Relaxed structures from a DFT study of Au on Mg's site in MgO (Fm-3m)

They can include metastable forms and reference structures, such as a clean host or a free molecule. Learned potentials proposed many of the starting structures, and made any amorphous part.

A periodic cell (AuMg79O80, charge -1), relaxed in r2SCAN:
160
Lattice="-4.204 8.408 8.408 -8.408 8.408 -4.204 -4.204 -8.408 8.408" pbc="T T T"
O -4.204 4.204 -2.102
Mg -8.409 6.315 -2.112
O -6.309 6.307 -2.104
O -8.41 8.408 -1.863
Au -0.002 0 0
O -4.232 2.123 -0.003
Mg -2.092 2.094 -0.001
Mg -8.412 4.203 0.005
O -6.31 4.209 0
Mg -4.209 4.205 -0.004
Mg -10.505 6.31 0
O -8.411 6.286 0.027
Mg -6.315 6.311 0
Mg -10.505 10.507 0
Mg -8.412 8.408 0.072
Mg -6.306 0 2.102
O -4.23 0 2.118
Mg -2.094 0 2.09
O -10.511 2.101 2.105
Mg -8.408 2.098 2.112
O -6.306 2.106 2.102
Mg -4.204 2.098 2.093
O -2.1 2.101 2.099
Mg -10.515 4.205 2.108
O -8.408 4.2 2.106
Mg -6.306 4.205 2.102
O -4.204 4.2 2.099
O -10.51 6.31 2.106
Mg -8.408 6.295 2.11
O -6.306 6.303 2.102
Mg -10.519 8.408 2.106
O -8.414 8.408 2.115
Mg -6.306 8.408 2.102
O -10.51 10.507 2.106
Mg -8.408 10.522 2.11
Mg -10.514 12.612 2.108
O -2.102 -4.204 4.204
Mg -6.298 -2.113 4.204
O -4.203 -2.101 4.197
O -10.27 0 4.206
Mg -8.336 0 4.209
O -6.293 0 4.21
Mg -4.204 0 4.2
O -2.126 0 4.229
Mg -10.52 2.094 4.205
O -8.38 2.123 4.207
Mg -6.298 2.114 4.204
O -4.203 2.102 4.197
O -10.489 4.233 4.205
Mg -8.404 4.206 4.209
O -6.302 4.209 4.204
Mg -4.2 4.203 4.2
O -2.102 4.204 4.204
Mg -10.499 6.312 4.206
O -8.401 6.307 4.205
Mg -6.297 6.31 4.205
O -4.201 6.286 4.177
O -10.513 8.408 4.199
Mg -8.403 8.408 4.205
O -6.322 8.408 4.179
Mg -10.499 10.505 4.206
O -8.401 10.509 4.205
O -10.488 12.584 4.205
O -12.611 14.471 4.204
Mg -6.301 -4.203 6.311
O -4.203 -4.176 6.285
Mg -8.408 -2.098 6.302
O -6.302 -2.098 6.307
Mg -4.202 -2.096 6.295
Mg -10.522 0 6.297
O -8.383 0 6.33
Mg -6.302 0 6.316
O -4.209 0 6.309
Mg -12.613 2.094 6.296
O -10.513 2.101 6.305
Mg -8.408 2.099 6.302
O -6.302 2.099 6.307
Mg -4.202 2.097 6.295
O -12.613 4.232 6.328
Mg -10.515 4.205 6.301
O -8.408 4.204 6.306
Mg -6.3 4.204 6.311
O -4.203 4.177 6.285
Mg -12.614 6.312 6.318
O -10.514 6.31 6.306
Mg -8.408 6.31 6.311
O -6.303 6.308 6.308
Mg -4.203 6.315 6.317
O -12.607 8.408 6.303
Mg -10.514 8.408 6.297
O -8.433 8.408 6.283
Mg -6.294 8.408 6.315
Mg -12.614 10.505 6.318
O -10.514 10.507 6.306
Mg -8.408 10.507 6.311
O -12.613 12.584 6.328
Mg -10.515 12.612 6.301
O -4.203 -6.063 8.408
O -6.327 -4.176 8.407
Mg -4.204 -4.128 8.408
O -8.415 -2.101 8.407
Mg -6.317 -2.096 8.407
O -4.204 -2.083 8.408
O -10.494 0 8.434
Mg -8.413 0 8.408
O -6.303 0 8.414
Mg -4.204 0 8.408
O -12.615 2.123 8.436
Mg -10.519 2.098 8.408
O -8.415 2.102 8.407
Mg -6.317 2.097 8.407
O -4.204 2.084 8.408
Mg -4.204 4.129 8.408
Mg -12.616 4.205 8.412
O -10.514 4.199 8.409
Mg -8.412 4.203 8.404
O -6.327 4.176 8.407
O -12.613 6.307 8.415
Mg -10.518 6.295 8.409
O -8.436 6.285 8.405
Mg -6.296 6.315 8.408
O -14.69 8.408 8.383
Mg -12.612 8.408 8.413
O -10.523 8.408 8.402
Mg -8.481 8.408 8.404
O -6.547 8.409 8.407
O -12.613 10.51 8.415
Mg -10.518 10.522 8.409
Mg -6.301 -4.203 10.505
Mg -8.408 -2.113 10.503
O -6.306 -2.099 10.506
O -8.402 0 10.497
Mg -6.296 0 10.506
O -10.51 2.105 10.51
Mg -8.408 2.114 10.503
O -6.306 2.099 10.506
O -12.612 4.209 10.514
Mg -10.51 4.204 10.51
O -8.408 4.209 10.507
Mg -6.301 4.204 10.505
O -14.715 6.307 10.513
Mg -12.612 6.31 10.52
O -10.51 6.303 10.51
Mg -8.408 6.311 10.501
O -6.304 6.308 10.507
Mg -14.722 8.408 10.523
O -12.586 8.408 10.494
Mg -8.403 0 12.54
Mg -6.31 -2.098 12.613
Mg -10.501 2.098 12.613
O -8.405 2.123 12.585
Mg -6.31 2.099 12.613
Mg -12.608 4.203 12.617
O -10.506 4.199 12.612
Mg -8.404 4.205 12.608
Mg -14.724 6.315 12.613
O -12.585 6.285 12.616
O -8.404 0 14.475
O -10.507 2.101 14.716
Mg -8.407 2.094 14.725

A periodic cell (AuMg79O80, charge -2, atomic moments summing to 0.7 μB), relaxed in r2SCAN:
160
Lattice="-4.204 8.408 8.408 -8.408 8.408 -4.204 -4.204 -8.408 8.408" pbc="T T T"
O -4.204 4.204 -2.102
Mg -8.41 6.339 -2.134
O -6.306 6.303 -2.099
O -8.407 8.411 -1.783
O -4.248 2.131 -0.005
Mg -2.068 2.071 -0.003
Mg -8.415 4.206 0.003
O -6.312 4.211 0
Mg -4.208 4.202 -0.007
Mg -10.5 6.314 -0.005
O -8.412 6.278 0.043
Mg -6.321 6.314 -0.005
Mg -10.501 10.504 -0.004
Mg -8.415 8.41 0.107
Mg -6.307 0 2.102
O -4.245 0.001 2.124
Mg -2.069 0.001 2.065
O -10.507 2.105 2.101
Mg -8.412 2.094 2.116
O -6.307 2.106 2.102
Mg -4.2 2.095 2.086
O -2.105 2.105 2.101
Mg -10.519 4.203 2.111
O -8.407 4.197 2.106
Mg -6.306 4.204 2.101
O -4.205 4.198 2.096
O -10.511 6.313 2.108
Mg -8.407 6.289 2.114
O -6.306 6.302 2.101
Mg -10.522 8.409 2.109
O -8.417 8.408 2.127
Mg -6.306 8.408 2.102
O -10.511 10.504 2.109
Mg -8.407 10.527 2.115
Mg -10.519 12.614 2.112
O -2.102 -4.204 4.204
Mg -6.293 -2.119 4.203
O -4.202 -2.1 4.195
O -10.196 0.001 4.206
Mg -8.304 0 4.211
O -6.282 0 4.213
Mg -4.199 0.001 4.193
O -2.136 0.001 4.244
Mg -10.543 2.072 4.205
O -8.365 2.132 4.207
Mg -6.293 2.12 4.203
O -4.203 2.101 4.194
O -12.608 2.425 4.202
O -10.479 4.249 4.205
Mg -8.404 4.204 4.21
O -6.301 4.211 4.202
Mg -4.197 4.205 4.2
O -2.102 4.204 4.204
Mg -10.493 6.314 4.206
O -8.399 6.308 4.205
Mg -6.291 6.313 4.208
O -4.2 6.276 4.16
O -10.514 8.408 4.196
Mg -8.397 8.408 4.209
O -6.327 8.408 4.164
Mg -10.493 10.502 4.207
O -8.398 10.509 4.205
Mg -12.612 12.5 4.205
O -10.479 12.567 4.205
O -12.608 14.391 4.206
Mg -6.296 -4.206 6.315
O -4.202 -4.16 6.275
Mg -8.412 -2.095 6.297
O -6.299 -2.095 6.306
Mg -4.201 -2.094 6.289
Mg -10.546 0.001 6.273
O -8.369 0 6.34
Mg -6.299 0.001 6.318
O -4.211 0 6.31
Mg -12.614 2.073 6.271
O -10.509 2.106 6.308
Mg -8.412 2.096 6.296
O -6.299 2.096 6.307
Mg -4.201 2.094 6.288
O -12.613 4.247 6.336
Mg -10.52 4.202 6.297
O -8.408 4.204 6.306
Mg -6.296 4.206 6.315
O -4.203 4.161 6.276
Mg -12.615 6.314 6.323
O -10.517 6.312 6.305
Mg -8.405 6.313 6.316
O -6.306 6.302 6.304
Mg -4.201 6.335 6.341
O -12.605 8.408 6.301
Mg -10.518 8.408 6.293
O -8.449 8.408 6.272
Mg -6.269 8.407 6.339
Mg -12.615 10.502 6.323
O -10.517 10.503 6.305
Mg -8.404 10.503 6.315
O -12.614 12.568 6.336
Mg -10.52 12.614 6.297
O -6.336 -4.161 8.406
Mg -4.204 -4.093 8.406
O -8.417 -2.101 8.407
Mg -6.323 -2.094 8.404
O -4.204 -2.07 8.408
O -10.488 0.001 8.449
Mg -8.419 0 8.403
O -6.302 0 8.415
Mg -4.204 0 8.408
Mg -10.525 2.095 8.404
O -8.417 2.1 8.406
Mg -6.323 2.094 8.406
O -4.204 2.07 8.407
Mg -12.619 4.203 8.412
O -10.515 4.197 8.41
Mg -8.412 4.205 8.402
O -6.336 4.161 8.407
O -12.613 6.307 8.417
Mg -10.523 6.288 8.409
O -8.452 6.276 8.405
Mg -6.273 6.337 8.407
O -14.68 8.407 8.367
Mg -12.617 8.408 8.419
O -10.536 8.408 8.399
Mg -8.518 8.408 8.401
O -6.63 8.408 8.406
Au -4.216 8.407 8.407
O -12.614 10.509 8.417
Mg -10.524 10.528 8.409
O -12.616 2.132 8.452
Mg -6.297 -4.207 10.5
Mg -8.409 -2.119 10.497
O -6.305 -2.096 10.502
O -8.399 0 10.485
Mg -6.294 0 10.502
O -10.51 2.106 10.511
Mg -8.408 2.12 10.497
O -6.305 2.096 10.504
O -12.611 4.21 10.516
Mg -10.51 4.204 10.511
O -8.409 4.211 10.506
Mg -6.297 4.206 10.501
O -14.711 6.302 10.51
Mg -12.616 6.313 10.526
O -10.51 6.302 10.51
Mg -8.404 6.315 10.495
O -6.309 6.303 10.51
Mg -14.746 8.408 10.546
O -12.572 8.407 10.488
Mg -8.401 -0.002 12.505
Mg -6.315 -2.096 12.615
Mg -10.495 2.094 12.617
O -8.404 2.131 12.569
Mg -6.315 2.095 12.617
Mg -12.608 4.205 12.619
O -10.505 4.198 12.612
Mg -8.401 4.203 12.609
Mg -14.747 6.337 12.615
O -12.57 6.277 12.617
O -8.401 -0.002 14.395
O -10.51 2.105 14.711
Mg -8.405 2.07 14.746

A periodic cell (AuMg79O80, atomic moments summing to 1 μB), relaxed in r2SCAN:
160
Lattice="-4.204 8.408 8.408 -8.408 8.408 -4.204 -4.204 -8.408 8.408" pbc="T T T"
O -4.204 4.204 -2.102
Mg -8.41 6.29 -2.088
O -6.308 6.315 -2.11
O -8.411 8.408 -2.003
Au 0 0 0
O -4.242 2.125 -0.003
Mg -2.145 2.091 -0.001
Mg -8.412 4.204 0.003
O -6.314 4.215 -0.003
Mg -4.213 4.209 -0.002
O -8.412 6.304 0.005
Mg -6.307 6.311 -0.001
Mg -8.414 8.408 0.037
Mg -6.306 0 2.102
O -4.239 0 2.12
Mg -2.147 0 2.086
O -10.509 2.095 2.11
Mg -8.396 2.104 2.105
O -6.306 2.11 2.102
Mg -4.216 2.104 2.098
O -2.102 2.095 2.094
Mg -10.508 4.204 2.106
O -8.407 4.206 2.102
Mg -6.306 4.21 2.102
O -4.205 4.206 2.102
O -10.511 6.306 2.102
Mg -8.409 6.303 2.104
O -6.306 6.309 2.102
Mg -10.515 8.408 2.101
O -8.41 8.408 2.106
Mg -6.306 8.408 2.102
O -10.511 10.51 2.102
Mg -8.409 10.513 2.105
Mg -10.507 12.612 2.106
O -2.102 -4.204 4.204
Mg -6.292 -2.115 4.206
O -4.201 -2.106 4.202
Mg -2.104 -2.1 4.204
O -10.253 0 4.206
Mg -8.313 0 4.208
O -6.287 0 4.211
Mg -4.209 0 4.205
O -2.114 0 4.204
Mg -10.467 2.091 4.204
O -8.369 2.125 4.207
Mg -6.292 2.116 4.206
O -4.201 2.106 4.202
Mg -2.104 2.1 4.203
O -10.503 4.206 4.204
Mg -8.399 4.209 4.206
O -6.297 4.215 4.207
Mg -4.2 4.205 4.201
O -2.102 4.204 4.204
Mg -10.507 6.306 4.203
O -8.406 6.306 4.204
Mg -6.304 6.311 4.205
O -4.2 6.304 4.198
O -10.515 8.408 4.196
Mg -8.412 8.408 4.2
O -6.308 8.408 4.201
Mg -10.507 10.511 4.203
O -8.406 10.51 4.204
O -10.502 12.61 4.204
Mg -6.305 -4.207 6.31
O -4.201 -4.199 6.302
Mg -8.396 -2.102 6.306
O -6.298 -2.105 6.31
Mg -4.202 -2.101 6.302
Mg -10.469 0 6.294
O -8.371 0 6.33
Mg -6.292 0 6.318
O -4.202 0.001 6.307
Mg -12.614 2.118 6.32
O -10.513 2.094 6.297
Mg -8.396 2.103 6.306
O -6.298 2.105 6.31
Mg -4.202 2.102 6.303
O -12.615 4.209 6.309
Mg -10.511 4.202 6.301
O -8.408 4.204 6.306
Mg -6.305 4.207 6.31
O -4.201 4.2 6.303
Mg -12.613 6.306 6.309
O -10.518 6.303 6.302
Mg -8.42 6.306 6.306
O -6.303 6.315 6.315
Mg -4.201 6.291 6.292
O -12.614 8.408 6.304
Mg -10.524 8.408 6.294
O -8.445 8.408 6.281
Mg -6.347 8.408 6.318
Mg -12.613 10.509 6.309
O -10.518 10.513 6.302
Mg -8.42 10.511 6.306
O -12.615 12.607 6.309
Mg -10.511 12.615 6.301
O -4.204 -6.199 8.408
O -6.314 -4.202 8.408
Mg -4.204 -4.164 8.408
O -8.409 -2.102 8.408
Mg -6.309 -2.102 8.409
O -4.204 -2.096 8.408
O -10.508 0 8.41
Mg -8.404 0 8.412
O -6.3 0 8.416
Mg -4.204 0 8.408
O -12.616 2.104 8.414
Mg -10.511 2.097 8.406
O -8.409 2.102 8.408
Mg -6.309 2.103 8.409
O -4.204 2.097 8.408
Mg -12.616 4.204 8.411
O -10.518 4.193 8.405
Mg -8.416 4.2 8.406
O -6.313 4.202 8.408
Mg -4.204 4.165 8.408
O -4.204 6.199 8.408
Mg -14.711 6.308 8.408
O -12.615 6.302 8.41
Mg -10.524 6.293 8.405
O -8.446 6.283 8.405
Mg -6.348 6.318 8.408
O -14.702 8.408 8.408
Mg -12.607 8.408 8.406
O -10.528 8.408 8.401
Mg -8.503 8.408 8.403
O -6.563 8.408 8.406
Mg -14.712 10.508 8.408
O -12.615 10.514 8.41
Mg -10.524 10.524 8.405
Mg -6.309 -4.203 10.506
Mg -8.407 -2.105 10.507
O -6.305 -2.102 10.51
O -8.406 0 10.506
Mg -6.301 0 10.511
O -10.51 2.099 10.51
Mg -8.407 2.105 10.507
O -6.305 2.102 10.509
O -12.611 4.202 10.51
Mg -10.51 4.198 10.51
O -8.408 4.202 10.51
Mg -6.308 4.204 10.506
O -14.713 6.313 10.518
Mg -12.6 6.304 10.513
O -10.51 6.298 10.51
Mg -8.419 6.304 10.506
O -6.306 6.313 10.502
Mg -14.669 8.408 10.526
O -12.577 8.408 10.492
Mg -8.402 0 12.575
Mg -10.508 2.098 12.613
O -8.404 2.104 12.606
Mg -12.603 4.2 12.614
O -10.501 4.194 12.615
Mg -8.404 4.204 12.609
Mg -14.671 6.318 12.613
O -12.573 6.283 12.615
O -8.405 0 14.614
O -10.507 2.094 14.722
Mg -8.406 2.118 14.7

A periodic cell (AuMg79O80, charge +2, atomic moments summing to 0.9 μB), relaxed in r2SCAN:
160
Lattice="-4.204 8.408 8.408 -8.408 8.408 -4.204 -4.204 -8.408 8.408" pbc="T T T"
O -4.204 4.204 -2.102
O -6.322 6.321 -2.113
Mg -8.409 6.278 -2.029
O -8.407 8.408 -1.98
O -4.199 2.085 -0.002
Mg -2.151 2.151 -0.001
Mg -8.409 4.196 0.013
O -6.309 4.202 -0.002
Mg -4.213 4.21 -0.002
Mg -10.513 6.302 0.02
O -8.409 6.303 0.021
Mg -6.303 6.3 0.017
O -10.511 8.408 0.02
Mg -10.513 10.515 0.019
Mg -8.41 8.408 0.086
Mg -6.306 0 2.102
O -4.191 0 2.088
O -10.526 2.086 2.113
Mg -8.403 2.103 2.098
O -6.306 2.096 2.102
Mg -4.209 2.104 2.106
O -2.086 2.086 2.09
Mg -10.508 4.209 2.099
O -8.413 4.195 2.112
Mg -6.306 4.199 2.102
O -4.199 4.195 2.092
O -10.512 6.302 2.111
Mg -8.41 6.297 2.115
O -6.306 6.301 2.102
Mg -10.516 8.408 2.118
O -8.41 8.408 2.121
Mg -6.306 8.408 2.102
O -10.512 10.514 2.111
Mg -8.41 10.519 2.116
Mg -10.508 12.607 2.099
Mg -2.127 0 2.175
O -2.102 -4.204 4.204
Mg -6.295 -2.105 4.204
O -4.197 -2.102 4.202
O -10.566 0 4.205
Mg -8.33 0 4.205
O -6.29 0 4.202
Mg -4.206 0 4.218
O -8.413 2.085 4.206
Mg -6.295 2.106 4.204
O -4.197 2.102 4.202
Mg -10.461 2.151 4.204
O -10.526 4.197 4.207
Mg -8.399 4.21 4.206
O -6.303 4.202 4.206
Mg -4.203 4.196 4.191
O -2.102 4.204 4.204
Mg -10.508 6.314 4.207
O -8.407 6.304 4.211
Mg -6.31 6.3 4.187
O -4.204 6.303 4.183
O -10.507 8.408 4.21
Mg -8.416 8.408 4.198
O -6.306 8.408 4.188
Mg -10.508 10.502 4.207
O -8.407 10.512 4.211
O -10.526 12.62 4.207
Mg -4.204 6.278 6.233
Mg -6.334 8.408 6.234
Mg -6.306 -4.197 6.299
O -4.203 -4.214 6.319
Mg -8.401 -2.104 6.312
O -6.305 -2.102 6.304
Mg -4.203 -2.093 6.304
O -8.416 0 6.29
Mg -6.294 0 6.312
O -4.201 0 6.309
O -10.526 2.087 6.294
Mg -8.401 2.104 6.312
O -6.305 2.102 6.304
Mg -4.203 2.094 6.305
O -12.613 4.194 6.293
Mg -10.51 4.211 6.313
O -8.408 4.204 6.306
Mg -6.306 4.197 6.299
O -4.203 4.215 6.319
Mg -12.613 6.315 6.307
O -10.511 6.306 6.308
Mg -8.415 6.304 6.3
O -6.29 6.321 6.318
O -12.615 8.408 6.303
Mg -10.522 8.408 6.3
O -8.4 8.408 6.322
Mg -12.613 10.502 6.307
O -10.511 10.51 6.308
Mg -8.415 10.512 6.3
O -12.613 12.623 6.293
Mg -10.51 12.605 6.313
Mg -10.482 0 6.378
Mg -12.613 2.13 6.379
Au -4.204 -8.407 8.406
O -4.204 -6.362 8.408
O -6.29 -4.211 8.405
Mg -4.204 -4.126 8.408
O -8.409 -2.104 8.401
Mg -6.308 -2.094 8.405
O -4.204 -2.09 8.408
O -10.511 0 8.424
Mg -8.4 0 8.414
O -6.309 0 8.401
Mg -4.204 0 8.408
O -12.613 2.106 8.429
Mg -10.506 2.109 8.424
O -8.409 2.104 8.401
Mg -6.308 2.094 8.404
O -4.204 2.091 8.408
Mg -4.204 4.127 8.408
Mg -12.613 4.212 8.421
O -10.513 4.207 8.406
Mg -8.417 4.198 8.406
O -6.29 4.212 8.405
O -12.619 6.306 8.41
Mg -10.521 6.303 8.408
O -8.403 6.323 8.406
Mg -6.355 6.257 8.407
O -4.204 6.362 8.408
Mg -12.61 8.408 8.393
O -10.525 8.408 8.409
Mg -8.487 8.408 8.407
O -6.25 8.408 8.407
O -12.619 10.51 8.41
Mg -10.521 10.514 8.407
Mg -14.689 8.408 10.437
Mg -6.308 -4.199 10.513
Mg -8.406 -2.11 10.496
O -6.304 -2.106 10.501
O -8.406 0 10.49
Mg -6.3 0 10.494
O -10.51 2.107 10.51
Mg -8.406 2.111 10.496
O -6.304 2.106 10.501
O -12.617 4.213 10.52
Mg -10.51 4.209 10.51
O -8.403 4.213 10.5
Mg -6.308 4.199 10.513
O -14.73 6.322 10.522
Mg -12.607 6.305 10.506
O -10.51 6.312 10.51
Mg -8.413 6.305 10.514
O -6.29 6.322 10.498
O -12.626 8.408 10.524
Mg -8.406 0 12.525
Mg -6.303 -2.107 12.592
O -6.305 0 12.592
Mg -10.513 2.109 12.595
O -8.408 2.106 12.591
Mg -6.303 2.107 12.592
Mg -12.603 4.198 12.614
O -10.507 4.206 12.614
Mg -8.407 4.212 12.598
Mg -14.665 6.257 12.613
O -12.617 6.323 12.614
O -8.409 0 14.591
Mg -8.407 2.13 14.641
O -10.494 2.088 14.725

A periodic cell (AuMg38O39, charge +3), relaxed in HSE06:
78
Lattice="-6.306 4.204 6.306 -6.306 -6.306 4.204 6.306 4.204 6.306" pbc="T T T"
O 0.001 0.001 1.988
O -2.088 -2.089 2.083
Mg -2.161 0 2.156
Mg -4.143 -4.149 4.198
O -4.22 -2.104 4.198
Mg -2.104 -2.098 4.193
Mg -4.2 0.005 4.206
O -2.085 0 4.2
O -4.216 2.115 4.215
Mg -2.1 2.101 4.202
O 0.001 2.08 4.198
Mg 2.102 2.101 4.202
Mg 0.001 0.007 4.285
O -4.216 -4.221 6.286
O -6.305 -2.125 6.28
Mg -4.2 -2.11 6.295
O -2.085 -2.106 6.302
Mg -6.305 -0.088 6.312
O -4.22 -0.002 6.302
Mg -2.104 -0.008 6.308
O 0.001 -0.022 6.322
Mg -4.143 2.043 6.303
O -2.101 2.113 6.306
Mg 0.001 2.101 6.304
O 2.104 2.113 6.306
O -6.305 2.209 6.304
Au -6.304 4.202 6.302
Mg -6.305 -4.155 6.357
Mg -2.161 -2.106 8.345
O -8.408 -2.108 8.417
Mg -6.305 -2.107 8.404
O -4.202 -2.108 8.417
Mg -8.406 -0.004 8.404
O -6.305 0 8.382
Mg -4.204 -0.004 8.404
O -2.089 -0.017 8.418
Mg 0.001 0.054 8.352
O -4.215 2.116 8.389
Mg -2.1 2.103 8.403
O 0.001 2.099 8.425
Mg 2.102 2.102 8.403
O -2.102 4.206 8.39
Mg 0.001 4.205 8.403
O 2.104 4.206 8.39
Mg -6.305 2.045 8.455
Mg -4.143 4.204 8.461
Mg 0.001 6.253 10.45
O -10.617 -2.104 10.505
Mg -8.32 -2.104 10.506
O -6.305 -2.104 10.505
Mg -4.289 -2.104 10.506
O -1.992 -2.104 10.506
O 0.001 -0.112 10.503
O -8.407 -0.015 10.501
Mg -6.305 -0.003 10.503
O -4.202 -0.015 10.501
Mg -2.161 0.056 10.504
O -6.305 2.121 10.485
Mg -4.2 2.106 10.499
O -2.085 2.1 10.505
Mg 0.001 2.186 10.495
O -4.219 4.204 10.505
Mg -2.104 4.209 10.512
O 0.001 4.223 10.527
O -2.088 6.319 10.521
Mg -6.305 2.091 12.522
Mg -8.406 -0.002 12.605
O -6.305 0.018 12.609
Mg -4.204 -0.002 12.605
O -2.089 -0.017 12.592
O -4.22 2.098 12.608
Mg -2.104 2.093 12.601
Mg -4.2 4.196 12.614
O -2.084 4.202 12.608
Mg -2.161 6.246 12.61
Mg -4.143 2.098 14.652
O -4.216 4.187 14.724
O -6.305 2.097 14.819

A periodic cell (AuMg38O39, charge +2, net moment 1 μB), relaxed in HSE06:
78
Lattice="-6.306 4.204 6.306 -6.306 -6.306 4.204 6.306 4.204 6.306" pbc="T T T"
O -2.091 -2.093 2.091
Mg -2.126 -0.001 2.164
O 0.001 -0.002 2.203
Mg -4.159 -4.162 4.196
O -4.223 -2.108 4.196
Mg -2.106 -2.101 4.201
Mg -4.205 0.004 4.204
O -2.11 0.002 4.217
O -4.215 2.113 4.21
Mg -2.103 2.104 4.207
O 0.001 2.105 4.217
Mg 2.105 2.104 4.207
Mg 0.001 0.006 4.266
O -4.215 -4.218 6.291
O -6.305 -2.128 6.287
Mg -4.205 -2.109 6.297
O -2.11 -2.108 6.285
Mg -6.305 -0.067 6.31
O -4.223 0.002 6.305
Mg -2.106 -0.005 6.3
O 0.001 0.003 6.302
Mg -4.159 2.056 6.304
O -2.11 2.116 6.309
Mg 0.001 2.104 6.302
O 2.112 2.115 6.309
O -6.305 2.182 6.304
O -4.287 4.202 6.302
Mg -2.036 4.202 6.302
Mg 2.038 4.202 6.302
O 4.289 4.202 6.302
Mg -6.305 -4.189 6.368
Mg -2.126 -2.105 8.337
Mg 0.001 0.023 8.342
O -8.416 -2.106 8.415
Mg -6.305 -2.105 8.407
O -4.194 -2.106 8.415
Mg -8.406 -0.005 8.404
O -6.305 0.003 8.389
Mg -4.204 -0.005 8.404
O -2.091 -0.012 8.41
O -4.212 2.111 8.397
Mg -2.1 2.103 8.403
O 0.001 2.095 8.418
Mg 2.102 2.103 8.403
O -2.11 4.204 8.393
Mg 0.001 4.203 8.4
O 2.112 4.204 8.393
Mg -6.305 2.075 8.465
Mg -4.178 4.203 8.47
Mg 0.001 6.288 10.439
O -6.305 -2.104 10.506
Au 0.001 -2.1 10.503
O 0.001 -0.082 10.504
O -8.416 -0.018 10.498
Mg -6.305 -0.006 10.505
O -4.194 -0.018 10.498
Mg -2.145 0.042 10.502
O -6.305 2.095 10.505
Mg -4.198 2.103 10.507
O -2.081 2.096 10.502
Mg 0.001 2.166 10.498
O -4.194 4.206 10.523
Mg -2.099 4.208 10.51
O 0.001 4.227 10.52
O -2.089 6.317 10.516
Mg -6.305 2.091 12.541
Mg -8.409 -0.006 12.6
O -6.305 -0.007 12.591
Mg -4.201 -0.006 12.6
O -2.089 -0.014 12.597
O -4.194 2.096 12.59
Mg -2.099 2.095 12.604
Mg -4.198 4.199 12.606
O -2.081 4.206 12.611
Mg -2.145 6.26 12.611
O -6.305 2.101 14.604
Mg -4.178 2.099 14.643
O -4.213 4.192 14.716

A periodic cell (AuMg38O39, charge +1, net moment 2 μB), relaxed in HSE06:
78
Lattice="-6.306 4.204 6.306 -6.306 -6.306 4.204 6.306 4.204 6.306" pbc="T T T"
O -2.095 -2.095 2.089
Mg -2.133 0 2.128
O 0.001 -0.001 2.165
Mg -4.171 -4.175 4.198
O -4.201 -2.099 4.197
Mg -2.101 -2.099 4.198
Mg -4.203 -0.001 4.205
O -2.103 0.001 4.205
Mg 0.001 0.004 4.244
O -4.209 2.108 4.208
Mg -2.098 2.1 4.203
O 0.001 2.101 4.204
Mg 2.1 2.1 4.203
Mg -6.305 -4.178 6.332
O -4.209 -4.214 6.293
O -6.305 -2.108 6.298
Mg -4.202 -2.105 6.296
O -2.102 -2.107 6.296
Mg -6.305 -0.047 6.308
O -4.202 -0.007 6.304
Mg -2.101 -0.007 6.303
O 0.001 -0.005 6.306
O -6.305 2.033 6.302
Mg -4.17 2.07 6.303
O -2.095 2.098 6.305
Mg 0.001 2.1 6.302
O 2.097 2.098 6.305
O -8.402 -2.108 8.401
Mg -6.305 -2.104 8.404
O -4.209 -2.108 8.401
Mg -2.133 -2.106 8.373
Mg -8.403 -0.006 8.404
O -6.304 -0.007 8.403
Mg -4.206 -0.006 8.404
O -2.094 -0.01 8.412
Mg 0.002 0.028 8.376
Mg -6.306 2.07 8.432
O -4.21 2.109 8.396
Mg -2.098 2.104 8.403
O 0.001 2.105 8.404
Mg 2.099 2.104 8.403
Mg -4.17 4.204 8.434
O -2.095 4.206 8.406
Mg 0.001 4.202 8.403
O 2.097 4.206 8.406
O -10.441 -2.104 10.506
Mg -8.36 -2.104 10.506
O -6.305 -2.104 10.506
Mg -4.25 -2.104 10.506
O -2.169 -2.104 10.506
O -8.402 0 10.502
Mg -6.305 -0.002 10.505
O -4.209 0 10.502
Mg -2.134 0.029 10.504
O 0.001 0.066 10.505
O -6.304 2.103 10.501
Mg -4.202 2.105 10.504
O -2.102 2.106 10.503
Mg 0.002 2.145 10.499
O -4.202 4.205 10.511
Mg -2.102 4.204 10.511
O 0.001 4.207 10.509
O -2.095 6.312 10.514
Mg 0.001 6.277 10.475
Mg -8.404 -0.002 12.604
O -6.305 -0.003 12.603
Mg -4.206 -0.002 12.604
O -2.095 -0.01 12.599
Mg -6.305 2.094 12.563
O -4.201 2.097 12.602
Mg -2.101 2.099 12.602
Mg -4.202 4.197 12.609
O -2.102 4.197 12.61
Mg -2.133 6.274 12.609
O -6.305 2.099 14.643
Mg -4.171 2.098 14.679
O -4.209 4.194 14.718
Au -6.305 2.101 16.811
